Relaxed structures: CdSnMgO3

In CdSnMgO3 at 12 GPa, every Cd atom was replaced by Ge or Hg. Each began in the structure of CdSnMgO3, and the atoms and the lattice relaxed at 12 GPa within its symmetry.

CdSnMgO3 (Pmm2), at 12 GPa, relaxed in PBEsol (VASP):
{"group": "Pmm2", "cell": {"a": 3.131, "b": 14.532, "c": 3.168}, "sites": [["Cd", "2h", 0.5, 0.3456, 0.5694], ["Mg", "1b", 0, 0.5, 0.0671], ["Mg", "1c", 0.5, 0, 0.9201], ["O", "1a", 0, 0, 0.4442], ["O", "1d", 0.5, 0.5, 0.5654], ["O", "2g", 0, 0.3577, 0.0653], ["O", "2h", 0.5, 0.1314, 0.96], ["Sn", "2g", 0, 0.1678, 0.4069]]}

GeSnMgO3 (Pmm2), at 12 GPa, relaxed in PBEsol (VASP):
{"group": "Pmm2", "cell": {"a": 3.16, "b": 14.134, "c": 3.194}, "sites": [["Ge", "2h", 0.5, 0.3465, 0.6309], ["Mg", "1b", 0, 0.5, 0.1193], ["Mg", "1c", 0.5, 0, 0.9169], ["O", "1a", 0, 0, 0.4444], ["O", "1d", 0.5, 0.5, 0.5475], ["O", "2g", 0, 0.3668, 0.9878], ["O", "2h", 0.5, 0.1353, 0.9564], ["Sn", "2g", 0, 0.1696, 0.4109]]}

HgSnMgO3 (Pmm2), at 12 GPa, relaxed in PBEsol (VASP):
{"group": "Pmm2", "cell": {"a": 3.169, "b": 14.622, "c": 3.194}, "sites": [["Hg", "2h", 0.5, 0.3398, 0.5239], ["Mg", "1b", 0, 0.5, 0.0238], ["Mg", "1c", 0.5, 0, 0.9667], ["O", "1a", 0, 0, 0.4835], ["O", "1d", 0.5, 0.5, 0.5241], ["O", "2g", 0, 0.3603, 0.0225], ["O", "2h", 0.5, 0.1307, 0.9909], ["Sn", "2g", 0, 0.1645, 0.4638]]}
